Relaxed structures: NaBC

In NaBC, every Na atom was replaced by K or Rb. Each began in the structure of NaBC, and the atoms and the lattice relaxed within its symmetry.

NaBC (P63/mmc), relaxed in vdW-DF3-opt1 (Quantum ESPRESSO):
{"group": "P6_3/mmc", "cell": {"a": 2.811, "c": 8.275}, "sites": [["B", "2c", "1/3", "2/3", 0.25], ["C", "2d", "1/3", "2/3", 0.75], ["Na", "2a", 0, 0, 0]]}

NaBC (P63/mmc), relaxed in LAK (VASP):
{"group": "P6_3/mmc", "cell": {"a": 2.812, "c": 8.231}, "sites": [["B", "2c", "1/3", "2/3", 0.25], ["C", "2d", "1/3", "2/3", 0.75], ["Na", "2a", 0, 0, 0]]}

KBC (P63/mmc), relaxed in HSE06 (our DFT code):
{"group": "P6_3/mmc", "cell": {"a": 2.849, "c": 9.796}, "sites": [["B", "2c", "1/3", "2/3", 0.25], ["C", "2d", "1/3", "2/3", 0.75], ["K", "2a", 0, 0, 0]]}

KBC (P63/mmc), relaxed in vdW-DF3-opt1 (Quantum ESPRESSO):
{"group": "P6_3/mmc", "cell": {"a": 2.852, "c": 9.681}, "sites": [["B", "2c", "1/3", "2/3", 0.25], ["C", "2d", "1/3", "2/3", 0.75], ["K", "2a", 0, 0, 0]]}

KBC (P63/mmc), relaxed in LAK (VASP):
{"group": "P6_3/mmc", "cell": {"a": 2.865, "c": 9.863}, "sites": [["B", "2c", "1/3", "2/3", 0.25], ["C", "2d", "1/3", "2/3", 0.75], ["K", "2a", 0, 0, 0]]}

RbBC (P63/mmc), relaxed in HSE06 (our DFT code):
{"group": "P6_3/mmc", "cell": {"a": 2.91, "c": 10.376}, "sites": [["B", "2c", "1/3", "2/3", 0.25], ["C", "2d", "1/3", "2/3", 0.75], ["Rb", "2a", 0, 0, 0]]}

RbBC (P63/mmc), relaxed in vdW-DF3-opt1 (Quantum ESPRESSO):
{"group": "P6_3/mmc", "cell": {"a": 2.915, "c": 10.285}, "sites": [["B", "2c", "1/3", "2/3", 0.25], ["C", "2d", "1/3", "2/3", 0.75], ["Rb", "2a", 0, 0, 0]]}

RbBC (P63/mmc), relaxed in LAK (VASP):
{"group": "P6_3/mmc", "cell": {"a": 2.944, "c": 10.534}, "sites": [["B", "2c", "1/3", "2/3", 0.25], ["C", "2d", "1/3", "2/3", 0.75], ["Rb", "2a", 0, 0, 0]]}
